Relaxed structures: CdHgS2

The outermost plane of S on both faces of a (11-20) film of CdHgS2 was replaced by Se or Te. The film has 16 atoms in its cell. They relaxed, at the in-plane lattice that an earlier step gave it.

A (11-20) film of CdHgS2, about 8 Å thick, relaxed in PBEsol (GPAW):
16
Lattice="6.7505 0 0 0 7.188 0 0 0 19.225" pbc="T T F"
S 0.908 3.489 6.316
S 4.219 6.118 6.375
Cd 3.186 4.004 7.043
Hg 6.521 5.561 6.986
Hg 0.104 2.353 8.407
Cd 3.454 0.049 8.467
S 4.269 2.442 8.64
S 0.913 7.133 8.627
S 0.913 3.539 10.598
S 4.269 6.036 10.585
Cd 3.454 3.643 10.758
Hg 0.104 5.947 10.818
Cd 3.186 0.41 12.182
Hg 6.521 1.967 12.239
S 4.219 2.524 12.85
S 0.908 7.083 12.909

A (11-20) film of CdHgS2, about 8 Å thick, with Se for the outermost S, relaxed in PBEsol (GPAW):
16
Lattice="6.7505 0 0 0 7.188 0 0 0 19.5908" pbc="T T F"
Se 0.868 3.404 6.307
Se 4.201 6.182 6.385
Cd 3.224 3.951 7.165
Hg 6.598 5.62 7.15
Cd 3.445 0.049 8.637
Hg 0.079 2.361 8.563
S 4.253 2.445 8.841
S 0.906 7.135 8.851
S 0.906 3.541 10.74
S 4.253 6.039 10.749
Cd 3.445 3.643 10.954
Hg 0.079 5.955 11.028
Cd 3.224 0.357 12.426
Hg 6.598 2.026 12.441
Se 4.201 2.588 13.205
Se 0.868 6.998 13.284

A (11-20) film of CdHgS2, about 8 Å thick, with Te for the outermost S, relaxed in PBEsol (GPAW):
16
Lattice="6.7505 0 0 0 7.188 0 0 0 19.5908" pbc="T T F"
Te 0.834 3.247 6.08
Te 4.176 6.331 6.153
Cd 3.295 3.919 7.081
Hg 6.675 5.645 7.056
Hg 0.059 2.316 8.546
Cd 3.411 0.11 8.626
S 4.236 2.498 8.875
S 0.885 7.081 8.877
S 0.885 3.487 10.714
S 4.236 6.092 10.716
Cd 3.411 3.704 10.964
Hg 0.059 5.91 11.044
Cd 3.295 0.325 12.509
Hg 6.675 2.051 12.534
Te 4.176 2.737 13.438
Te 0.834 6.841 13.511
